Relaxed structures: Pt4S4Se3Te

In Pt4S4Se3Te, one Pt atom in 12 (next to 6 Se) was replaced by Cr or Ga. All runs used one cell of 36 atoms, in which the atoms and the lattice relaxed.

Pt4S4Se3Te (P3m1), relaxed in rVV10 (our DFT code):
{"group": "P3m1", "cell": {"a": 3.757, "c": 20.669}, "sites": [["Pt", "1b", "1/3", "2/3", 0.0225], ["Pt", "1b", "1/3", "2/3", 0.2521], ["Pt", "1b", "1/3", "2/3", 0.4943], ["Pt", "1b", "1/3", "2/3", 0.7377], ["S", "1a", 0, 0, 0.1949], ["S", "1c", "2/3", "1/3", 0.0827], ["S", "1c", "2/3", "1/3", 0.3091], ["S", "1c", "2/3", "1/3", 0.5525], ["Se", "1a", 0, 0, 0.4301], ["Se", "1a", 0, 0, 0.6724], ["Se", "1c", "2/3", "1/3", 0.8033], ["Te", "1a", 0, 0, 0.9482]]}

Pt4S4Se3Te (P3m1), relaxed in r2SCAN+rVV10 (VASP):
{"group": "P3m1", "cell": {"a": 3.677, "c": 21.019}, "sites": [["Pt", "1c", "2/3", "1/3", 0.026], ["Pt", "1c", "2/3", "1/3", 0.2517], ["Pt", "1c", "2/3", "1/3", 0.4931], ["Pt", "1c", "2/3", "1/3", 0.7356], ["S", "1a", 0, 0, 0.1963], ["S", "1b", "1/3", "2/3", 0.0844], ["S", "1b", "1/3", "2/3", 0.307], ["S", "1b", "1/3", "2/3", 0.5495], ["Se", "1a", 0, 0, 0.4308], ["Se", "1a", 0, 0, 0.6725], ["Se", "1b", "1/3", "2/3", 0.7992], ["Te", "1a", 0, 0, 0.9539]]}

Cr substituting for Pt (next to 6 Se) in Pt4S4Se3Te (P3m1), 1 in 12, spin-polarized, relaxed in rVV10 (our DFT code):
{"group": "P31m", "cell": {"a": 6.498, "c": 20.474}, "sites": [["Cr", "1a", 0, 0, 0.2586], ["Pt", "1a", 0, 0, 0.5048], ["Pt", "1a", 0, 0, 0.7493], ["Pt", "1a", 0, 0, 0.9808], ["Pt", "2b", "1/3", "2/3", 0.2584], ["Pt", "2b", "1/3", "2/3", 0.5042], ["Pt", "2b", "1/3", "2/3", 0.7493], ["Pt", "2b", "1/3", "2/3", 0.9813], ["S", "3c", 0, 0.3334, 0.8071], ["S", "3c", 0, 0.6663, 0.9203], ["S", "3c", 0, 0.6667, 0.6916], ["S", "3c", 0, 0.6679, 0.4456], ["Se", "3c", 0, 0.3308, 0.3248], ["Se", "3c", 0, 0.3339, 0.5693], ["Se", "3c", 0, 0.6695, 0.192], ["Te", "3c", 0, 0.3324, 0.056]]}

Cr substituting for Pt (next to 6 Se) in Pt4S4Se3Te (P3m1), 1 in 12, spin-polarized, relaxed in r2SCAN+rVV10 (VASP):
{"group": "P31m", "cell": {"a": 6.372, "c": 20.491}, "sites": [["Cr", "1a", 0, 0, 0.2591], ["Pt", "1a", 0, 0, 0.5046], ["Pt", "1a", 0, 0, 0.7503], ["Pt", "1a", 0, 0, 0.9791], ["Pt", "2b", "1/3", "2/3", 0.2594], ["Pt", "2b", "1/3", "2/3", 0.504], ["Pt", "2b", "1/3", "2/3", 0.7503], ["Pt", "2b", "1/3", "2/3", 0.9799], ["S", "3c", 0, 0.3334, 0.807], ["S", "3c", 0, 0.666, 0.92], ["S", "3c", 0, 0.6667, 0.6936], ["S", "3c", 0, 0.668, 0.4465], ["Se", "3c", 0, 0.3336, 0.3246], ["Se", "3c", 0, 0.334, 0.568], ["Se", "3c", 0, 0.6659, 0.1936], ["Te", "3c", 0, 0.3321, 0.0532]]}

Ga substituting for Pt (next to 6 Se) in Pt4S4Se3Te (P3m1), 1 in 12, relaxed in rVV10 (our DFT code):
{"group": "P31m", "cell": {"a": 6.511, "c": 20.483}, "sites": [["Ga", "1a", 0, 0, 0.2622], ["Pt", "1a", 0, 0, 0.5068], ["Pt", "1a", 0, 0, 0.7496], ["Pt", "1a", 0, 0, 0.9791], ["Pt", "2b", "1/3", "2/3", 0.2564], ["Pt", "2b", "1/3", "2/3", 0.5057], ["Pt", "2b", "1/3", "2/3", 0.7496], ["Pt", "2b", "1/3", "2/3", 0.9804], ["S", "3c", 0, 0.3334, 0.8072], ["S", "3c", 0, 0.6659, 0.9195], ["S", "3c", 0, 0.6668, 0.6921], ["S", "3c", 0, 0.6688, 0.4473], ["Se", "3c", 0, 0.3344, 0.5707], ["Se", "3c", 0, 0.3446, 0.3248], ["Se", "3c", 0, 0.6627, 0.1896], ["Te", "3c", 0, 0.3316, 0.0548]]}

Ga substituting for Pt (next to 6 Se) in Pt4S4Se3Te (P3m1), 1 in 12, relaxed in r2SCAN+rVV10 (VASP):
{"group": "P31m", "cell": {"a": 6.381, "c": 20.473}, "sites": [["Ga", "1a", 0, 0, 0.2606], ["Pt", "1a", 0, 0, 0.5065], ["Pt", "1a", 0, 0, 0.751], ["Pt", "1a", 0, 0, 0.9783], ["Pt", "2b", "1/3", "2/3", 0.2566], ["Pt", "2b", "1/3", "2/3", 0.5055], ["Pt", "2b", "1/3", "2/3", 0.751], ["Pt", "2b", "1/3", "2/3", 0.9796], ["S", "3c", 0, 0.3334, 0.8076], ["S", "3c", 0, 0.6657, 0.9196], ["S", "3c", 0, 0.6668, 0.6944], ["S", "3c", 0, 0.6687, 0.4481], ["Se", "3c", 0, 0.3345, 0.5694], ["Se", "3c", 0, 0.3432, 0.3234], ["Se", "3c", 0, 0.6625, 0.1909], ["Te", "3c", 0, 0.3315, 0.0527]]}
